Pb2ZnSn2Se5 (Imm2)

This crystal was modelled from Pb2CdSn2Se5 (Imm2; itself made from PbSe by substitution) by replacing Cd by Zn.

r2SCAN: meta-GGA DFT (our DFT code), gave the structure
HSE06: hybrid DFT (our DFT code), at the r2SCAN geometry
PBEsol: plane-wave DFT (our DFT code), relaxed for itself
MACE-MPA-0: machine-learned potential, relaxed for itself

Computing times, on virtual CPUs of a shared AMD EPYC server
Method | k-points | One run
r2SCAN (our DFT code) | 7×7×7 | 1.9 min on 2 CPUs
r2SCAN (VASP) | 7×7×7 | not given
PBEsol (our DFT code) | 7×7×7 | 2.9 min on 1 CPU
HSE03 (our DFT code) | 4×4×4 | 76 s on 4 CPUs
HSE06 (our DFT code) | 7×7×7 | 2.1 min on 16 CPUs
MACE-MPA-0 | n/a | under 1 s on 1 CPU
One run is the wall time to compute the 10-atom cell from scratch, at fixed geometry with those k-points, plus any analysis of its bands, orbitals and charges, which differs between methods.

A machine-learned potential finds that this structure, once disturbed, distorts and gains at least 43 meV per atom. Spin-orbit coupling is left out of the properties listed below, though the crystal holds Pb.

Orthorhombic, Imm2 (No. 44), with a = 4.122 Å, b = 6.038 Å, c = 21.753 Å
Se 2b (1/2, 0, 0.3061), 2b (0, 1/2, 0.2251), 2b (1/2, 0, 0.1002), 2b (0, 1/2, 0.0100), 2b (0, 1/2, 0.3894)
Zn 2a (0, 0, 0.7924)
Sn 2a (0, 0, 0.3913), 2a (0, 0, 0.5972)
Pb 2a (0, 0, 0.9898), 2a (0, 0, 0.1985)

Zn has 6 Se at 2.53 to 3.03 Å; Sn has 6 Se at 2.77 to 3.46 Å; Pb has 6 Se at 2.97 to 3.16 Å.

Band gap (eV): r2SCAN gives 0.08, HSE06 gives 0.29, PBEsol gives 0.00
Formation energy (eV/atom): r2SCAN gives −0.508, PBEsol gives −0.438, MACE-MPA-0 gives −0.455
Volume per atom (Å³): r2SCAN gives 27.07, PBEsol gives 25.65, MACE-MPA-0 gives 27.50

At 0 K, MACE-MPA-0 finds it unstable, with imaginary vibration at the zone centre (down to 108i cm⁻¹).